Relaxed structures: Hf3Ti2NbN6

One point defect at a time was put into Hf3Ti2NbN6: Hf vacancy (site 1 of 3); Hf vacancy (site 3 of 3). The perfect cell has 24 atoms. Its lattice was held, and the atoms relaxed.

Hf3Ti2NbN6 (Pm), relaxed in PBE (VASP):
{"group": "Pm", "cell": {"a": 3.061, "b": 5.375, "c": 8.095, "beta": 100.9}, "sites": [["Hf", "1a", 0.1132, 0, 0.2259], ["Hf", "1a", 0.4421, 0, 0.8837], ["Hf", "1b", 0.2224, 0.5, 0.4452], ["N", "2c", 0.0005, 0.2552, 0.0011], ["N", "2c", 0.3333, 0.2497, 0.6666], ["N", "2c", 0.6665, 0.2506, 0.333], ["Nb", "1b", 0.8908, 0.5, 0.7822], ["Ti", "1a", 0.7783, 0, 0.5561], ["Ti", "1b", 0.5526, 0.5, 0.1057]]}

A neutral Hf vacancy (site 1 of 3) in Hf3Ti2NbN6 (Pm), 24-atom cell, relaxed in PBE (VASP):
23
Lattice="0 -6.1228 0 -5.3748 -3.0614 0 0 1.5307 -7.9487" pbc="T T T"
N -1.416 -4.592 -7.893
N -3.959 -1.53 -7.893
Hf 0 -3.107 -7.1
Hf 0 0.043 -7.093
Nb -2.703 -4.592 -6.198
Nb -2.671 -1.531 -6.198
N -4.037 -6.128 -5.314
N -4.063 -3.061 -5.301
N -1.337 -3.066 -5.314
N -1.312 0.001 -5.301
Ti 0 -4.561 -4.292
Ti 0 -1.557 -4.289
Hf -2.586 -6.121 -3.517
Hf -2.788 -3.06 -3.517
N -4.002 -7.586 -2.694
N -4.006 -4.658 -2.7
N -1.372 -4.525 -2.694
N -1.369 -1.597 -2.7
Hf 0 -3.062 -1.851
Ti -2.685 -4.592 -0.845
Ti -2.69 -1.53 -0.845
N -4.024 -6.123 -0.021
N -1.351 -3.062 -0.021

A neutral Hf vacancy (site 3 of 3) in Hf3Ti2NbN6 (Pm), 24-atom cell, relaxed in PBE (VASP):
23
Lattice="0 -6.1228 0 -5.3748 -3.0614 0 0 1.5307 -7.9487" pbc="T T T"
Hf 0 -3.067 -7.08
Nb -2.689 -4.593 -6.254
Nb -2.686 -1.531 -6.254
N -4.044 -6.122 -5.307
N -1.331 -3.061 -5.307
N -4.022 -3.063 -5.242
N -1.353 -0.002 -5.242
Ti 0 -4.69 -4.49
Ti 0 -1.429 -4.49
Hf -2.713 -6.122 -3.521
Hf -2.661 -3.061 -3.521
N -4.037 -7.657 -2.66
N -1.337 -4.595 -2.66
N -4.038 -4.589 -2.625
N -1.337 -1.528 -2.625
Hf 0 -3.063 -1.72
Hf 0 0.005 -1.734
Ti -2.765 -4.59 -0.792
Ti -2.61 -1.528 -0.792
N -3.968 -6.194 -0.037
N -1.409 -6.053 -0.037
N -1.407 -3.132 -0.037
N -3.965 -2.992 -0.037
